Relaxed structures: Pb6SnSe4Te3

One point defect at a time was put into Pb6SnSe4Te3: Te-on-Se antisite (site 2 of 4); Te vacancy (site 3 of 3). The perfect cell has 42 atoms. Its lattice was held, and the atoms relaxed.

A neutral Te-on-Se antisite (site 2 of 4) in Pb6SnSe4Te3 (Cm), 42-atom cell, relaxed in PBEsol:
42
Lattice="6.5953 -3.8078 -0.001 6.6054 3.8252 -0.0005 -2.2013 1.2709 25.1204" pbc="T T T"
Pb 0.003 -0.001 0.343
Pb 4.404 0.002 0.342
Pb 8.806 0.01 0.342
Se 2.19 -1.265 2.035
Se 6.612 -1.258 2.033
Se 4.405 2.536 2.034
Pb 4.398 -2.539 3.736
Pb 2.203 1.275 3.735
Pb 6.603 1.28 3.734
Se -0.029 0.017 5.45
Se 8.831 0.03 5.45
Se 4.4 -0.03 5.45
Sn 2.128 -1.228 7.041
Sn 6.664 -1.223 7.04
Sn 4.401 2.474 7.041
Te 4.394 -2.537 8.747
Se 2.199 1.279 8.719
Se 6.597 1.282 8.718
Pb 0.071 -0.041 10.5
Pb 8.721 -0.03 10.499
Pb 4.396 0.095 10.499
Te 2.238 -1.292 12.441
Te 6.554 -1.286 12.44
Te 4.401 2.6 12.441
Pb 4.394 -2.537 14.398
Pb 2.2 1.276 14.353
Pb 6.6 1.282 14.352
Se 0.01 -0.006 16.067
Se 4.398 0.023 16.066
Se 8.784 0.005 16.066
Pb 2.196 -1.268 17.748
Pb 6.594 -1.262 17.749
Pb 4.4 2.554 17.749
Te 4.394 -2.537 19.688
Te 2.199 1.276 19.682
Te 6.6 1.283 19.681
Pb -0.001 0.001 21.606
Pb 4.399 0.007 21.605
Pb 8.799 0.012 21.604
Te 2.198 -1.269 23.528
Te 6.597 -1.263 23.534
Te 4.403 2.551 23.534

A neutral Te-on-Se antisite (site 2 of 4) in Pb6SnSe4Te3 (Cm), 42-atom cell, relaxed in r2SCAN:
42
Lattice="6.6903 -3.8627 0.005 6.6924 3.8662 0.0025 -2.216 1.2794 25.4692" pbc="T T T"
Pb 0.002 -0.001 0.337
Pb 4.463 0.001 0.341
Pb 8.923 0.001 0.343
Se 2.222 -1.283 2.061
Se 6.704 -1.281 2.063
Se 4.463 2.563 2.06
Pb 4.464 -2.577 3.799
Pb 2.233 1.287 3.776
Pb 6.694 1.289 3.778
Se -0.021 0.012 5.524
Se 4.463 -0.032 5.527
Se 8.951 0.017 5.529
Sn 2.164 -1.249 7.143
Sn 6.766 -1.247 7.148
Sn 4.465 2.493 7.146
Se 2.235 1.289 8.848
Te 4.464 -2.578 8.877
Se 6.693 1.286 8.85
Pb 0.074 -0.043 10.654
Pb 8.858 -0.041 10.659
Pb 4.466 0.078 10.656
Te 2.272 -1.312 12.62
Te 6.662 -1.311 12.622
Te 4.468 2.615 12.62
Pb 4.468 -2.579 14.588
Pb 2.238 1.284 14.561
Pb 6.7 1.286 14.563
Se 0.021 -0.012 16.293
Se 4.47 0.011 16.296
Se 8.918 -0.01 16.298
Pb 2.239 -1.293 18.004
Pb 6.701 -1.291 18.006
Pb 4.471 2.571 18.004
Te 4.471 -2.581 19.968
Te 2.241 1.282 19.96
Te 6.703 1.284 19.962
Pb 0.013 -0.007 21.905
Pb 4.472 -0.009 21.907
Pb 8.936 -0.003 21.91
Te 2.244 -1.296 23.855
Te 6.705 -1.295 23.864
Te 4.476 2.57 23.862

A neutral Te vacancy (site 3 of 3) in Pb6SnSe4Te3 (Cm), 42-atom cell, relaxed in PBEsol:
41
Lattice="6.5953 -3.8078 -0.001 6.6054 3.8252 -0.0005 -2.2013 1.2709 25.1204" pbc="T T T"
Pb -0.007 0.004 0.336
Pb 4.402 0 0.335
Pb 8.806 0.014 0.335
Se 2.2 -1.27 2.103
Se 6.6 -1.265 2.09
Se 4.406 2.549 2.09
Pb 4.395 -2.538 3.779
Pb 2.202 1.283 3.778
Pb 6.595 1.277 3.777
Se 0.053 -0.031 5.57
Se 4.351 -0.022 5.569
Se 8.8 0.068 5.568
Sn 2.188 -1.263 7.118
Sn 6.598 -1.26 7.165
Sn 4.4 2.549 7.165
Se 4.485 -2.589 8.845
Se 6.508 1.225 8.838
Se 2.203 1.384 8.839
Pb -0.018 0.011 10.517
Pb 4.408 0.012 10.517
Pb 8.799 0.002 10.517
Te 6.595 -1.267 12.445
Te 4.405 2.555 12.446
Pb 4.166 -2.405 14.228
Pb 2.201 1 14.229
Pb 6.839 1.419 14.228
Se 8.795 -0.055 15.967
Se -0.058 0.033 15.963
Se 4.455 0.044 15.968
Pb 2.203 -1.272 17.598
Pb 6.597 -1.263 17.675
Pb 4.402 2.552 17.675
Te 4.38 -2.529 19.633
Te 2.199 1.26 19.635
Te 6.614 1.291 19.634
Pb -0.013 0.007 21.552
Pb 4.41 0.016 21.552
Pb 8.797 -0.002 21.551
Te 2.197 -1.268 23.523
Te 6.598 -1.263 23.54
Te 4.402 2.55 23.54

A neutral Te vacancy (site 3 of 3) in Pb6SnSe4Te3 (Cm), 42-atom cell, relaxed in r2SCAN:
41
Lattice="6.6903 -3.8627 0.005 6.6924 3.8662 0.0025 -2.216 1.2794 25.4692" pbc="T T T"
Pb 6.652 -3.84 0.332
Pb 4.491 0.016 0.328
Pb 8.924 -0.031 0.331
Se 2.236 -1.291 2.119
Se 6.694 -1.29 2.058
Se 4.466 2.577 2.055
Pb 4.426 -2.555 3.802
Pb 2.228 1.26 3.8
Pb 6.716 1.307 3.803
Se 0.159 -0.092 5.576
Se 4.317 -0.085 5.58
Se 8.924 0.17 5.582
Sn 2.228 -1.286 7.033
Sn 6.687 -1.284 7.35
Sn 4.457 2.58 7.347
Se 4.762 -2.749 8.972
Se 6.396 1.112 8.969
Se 2.237 1.634 8.966
Pb 0.01 -0.006 10.722
Pb 4.457 -0.002 10.732
Pb 8.923 0.007 10.734
Te 6.698 -1.296 12.56
Te 4.474 2.577 12.557
Pb 4.091 -2.362 14.472
Pb 2.241 0.854 14.475
Pb 7.073 1.498 14.477
Se 0.063 -0.036 16.242
Se 4.427 -0.03 16.24
Se 8.932 0.047 16.242
Pb 2.244 -1.296 17.949
Pb 4.474 2.572 17.948
Pb 6.702 -1.294 17.95
Te 4.507 -2.602 19.923
Te 2.244 1.316 19.921
Te 6.675 1.265 19.924
Pb 0.012 -0.007 21.86
Pb 4.476 -0.004 21.877
Pb 8.934 -0.008 21.88
Te 6.708 -1.298 23.843
Te 4.481 2.569 23.84
Te 2.243 -1.295 23.855
